Relaxed structures: Hg3ZnS4

In Hg3ZnS4, every Zn atom was replaced by Mg or Cd. Each began in the structure of Hg3ZnS4, and the atoms and the lattice relaxed within its symmetry.

Hg3ZnS4 (P-43m), relaxed in MS1 (VASP):
{"group": "P-43m", "cell": {"a": 5.811}, "sites": [["Hg", "3c", 0, 0.5, 0.5], ["S", "4e", 0.2354, 0.2354, 0.2354], ["Zn", "1a", 0, 0, 0]]}

Hg3MgS4 (P-43m), relaxed in r2SCAN (our DFT code):
{"group": "P-43m", "cell": {"a": 5.859}, "sites": [["Hg", "3c", 0, 0.5, 0.5], ["Mg", "1a", 0, 0, 0], ["S", "4e", 0.2422, 0.2422, 0.2422]]}

Hg3MgS4 (P-43m), relaxed in MS1 (VASP):
{"group": "P-43m", "cell": {"a": 5.872}, "sites": [["Hg", "3c", 0, 0.5, 0.5], ["Mg", "1a", 0, 0, 0], ["S", "4e", 0.2425, 0.2425, 0.2425]]}

Hg3CdS4 (P-43m), relaxed in MS1 (VASP):
{"group": "P-43m", "cell": {"a": 5.934}, "sites": [["Cd", "1a", 0, 0, 0], ["Hg", "3c", 0, 0.5, 0.5], ["S", "4e", 0.2492, 0.2492, 0.2492]]}

Hg3CdS4 (P-43m), held on the lattice of Hg3ZnS4, relaxed in r2SCAN (our DFT code):
{"group": "P-43m", "cell": {"a": 5.788}, "sites": [["Cd", "1a", 0, 0, 0], ["Hg", "3c", 0, 0.5, 0.5], ["S", "4e", 0.2484, 0.2484, 0.2484]]}

Hg3CdS4 (P-43m), held on the lattice of Hg3ZnS4, relaxed in PBEsol (our DFT code):
{"group": "P-43m", "cell": {"a": 5.741}, "sites": [["Cd", "1a", 0, 0, 0], ["Hg", "3c", 0, 0.5, 0.5], ["S", "4e", 0.2485, 0.2485, 0.2485]]}

Hg3CdS4 (P-43m), held on the lattice of Hg3ZnS4, relaxed in MS1 (VASP):
{"group": "P-43m", "cell": {"a": 5.811}, "sites": [["Cd", "1a", 0, 0, 0], ["Hg", "3c", 0, 0.5, 0.5], ["S", "4e", 0.2492, 0.2492, 0.2492]]}
